Monoclinic Mo5Se9Te from first principles

The starting structure is that of MoSe2 (R3m), with 1/10 of the Se replaced by Te in one ordered arrangement.

Method
r2SCAN+D3(BJ): meta-GGA DFT (VASP), gave the structure
HSE06+D3(BJ): hybrid DFT (VASP), at the r2SCAN+D3(BJ) geometry

Computing times, on virtual CPUs of a shared Intel Xeon server
Method | k-points | One run
r2SCAN+D3(BJ) (VASP) | 7×7×7 | 3.4 min on 16 CPUs
MS-PBEl (VASP) | 7×7×7 | 3.7 min on 12 CPUs
HSE06+D3(BJ) (VASP) | 4×4×4 | 84 min on 16 CPUs
One run is the wall time to compute the 15-atom cell from scratch, at fixed geometry with those k-points, plus any analysis of its bands, orbitals and charges, which differs between methods.

Spin-orbit coupling is left out of the properties listed below, though the crystal holds Te.

Structure
The crystal is monoclinic (Cm). Its primitive cell in POSCAR format:
Mo5Se9Te
1.0
0 -3.3289 0
-6.6454 1.6645 -0.0312
-1.9728 1.6645 -14.265
Se Mo Te
9 5 1
Direct
0.582 0.2457 0.9183
0.3463 0.7423 0.9503
0.9864 0.2511 0.7216
0.7488 0.7474 0.7503
0.1546 0.7589 0.5502
0.7809 0.2491 0.3127
0.5478 0.7471 0.3485
0.1806 0.2458 0.1155
0.9462 0.7427 0.1497
0.9316 0.9947 0.8685
0.3363 0.0023 0.6703
0.7327 0.0019 0.4636
0.1307 0.9966 0.2649
0.5302 0.9936 0.0667
0.4005 0.2858 0.5152

Properties
Property | Method and value
Band gap (eV) | r2SCAN+D3(BJ) gives 0.96, HSE06+D3(BJ) gives 1.35
Formation energy (eV/atom) | r2SCAN+D3(BJ) gives −0.700
Volume per atom (Å³) | r2SCAN+D3(BJ) gives 21.02
Harmonic-mean hole mass (m_e) | r2SCAN+D3(BJ) gives 0.96

In r2SCAN+D3(BJ) the gap is indirect; the valence edge is mainly Mo d and Se p; the conduction edge is mainly Mo d.

Stability
At 0 K, the machine-learned potential MACE-MPA-0+D3(BJ) finds no imaginary vibration in a supercell of 30 atoms.